Relaxed structures: Gd2O3

Biaxial strain was applied to Gd2O3 in the (0001) plane. Positive strain is tensile. The atoms and the rest of the lattice relaxed, so that the only stress is the imposed one.

Gd2O3 (P-3m1), -1% biaxial strain in the (0001) plane, spin-polarized, relaxed in PBEsol (VASP):
{"group": "P-3m1", "cell": {"a": 3.668, "c": 5.902}, "sites": [["Gd", "2d", "1/3", "2/3", 0.2472], ["O", "1a", 0, 0, 0], ["O", "2d", "1/3", "2/3", 0.6439]]}

Gd2O3 (P-3m1), -1% biaxial strain in the (0001) plane, spin-polarized, relaxed in r2SCAN (VASP):
{"group": "P-3m1", "cell": {"a": 3.69, "c": 5.967}, "sites": [["Gd", "2d", "1/3", "2/3", 0.2476], ["O", "1a", 0, 0, 0], ["O", "2d", "1/3", "2/3", 0.6442]]}

Gd2O3 (P-3m1), +1% biaxial strain in the (0001) plane, spin-polarized, relaxed in PBEsol (VASP):
{"group": "P-3m1", "cell": {"a": 3.742, "c": 5.766}, "sites": [["Gd", "2d", "1/3", "2/3", 0.2473], ["O", "1a", 0, 0, 0], ["O", "2d", "1/3", "2/3", 0.6475]]}

Gd2O3 (P-3m1), +1% biaxial strain in the (0001) plane, spin-polarized, relaxed in r2SCAN (VASP):
{"group": "P-3m1", "cell": {"a": 3.765, "c": 5.831}, "sites": [["Gd", "2d", "1/3", "2/3", 0.2479], ["O", "1a", 0, 0, 0], ["O", "2d", "1/3", "2/3", 0.6474]]}

Gd2O3 (P-3m1), +2% biaxial strain in the (0001) plane, spin-polarized, relaxed in PBEsol (VASP):
{"group": "P-3m1", "cell": {"a": 3.78, "c": 5.697}, "sites": [["Gd", "2d", "1/3", "2/3", 0.247], ["O", "1a", 0, 0, 0], ["O", "2d", "1/3", "2/3", 0.6495]]}

Gd2O3 (P-3m1), +2% biaxial strain in the (0001) plane, spin-polarized, relaxed in r2SCAN (VASP):
{"group": "P-3m1", "cell": {"a": 3.802, "c": 5.761}, "sites": [["Gd", "2d", "1/3", "2/3", 0.2477], ["O", "1a", 0, 0, 0], ["O", "2d", "1/3", "2/3", 0.6493]]}

Gd2O3 (P-3m1), +2% biaxial strain in the (0001) plane, other dimensions held, spin-polarized, relaxed in PBEsol (VASP):
{"group": "P-3m1", "cell": {"a": 3.78, "c": 5.834}, "sites": [["Gd", "2d", "1/3", "2/3", 0.2493], ["O", "1a", 0, 0, 0], ["O", "2d", "1/3", "2/3", 0.6469]]}

Gd2O3 (P-3m1), +2% biaxial strain in the (0001) plane, other dimensions held, spin-polarized, relaxed in r2SCAN (VASP):
{"group": "P-3m1", "cell": {"a": 3.802, "c": 5.899}, "sites": [["Gd", "2d", "1/3", "2/3", 0.2498], ["O", "1a", 0, 0, 0], ["O", "2d", "1/3", "2/3", 0.6468]]}
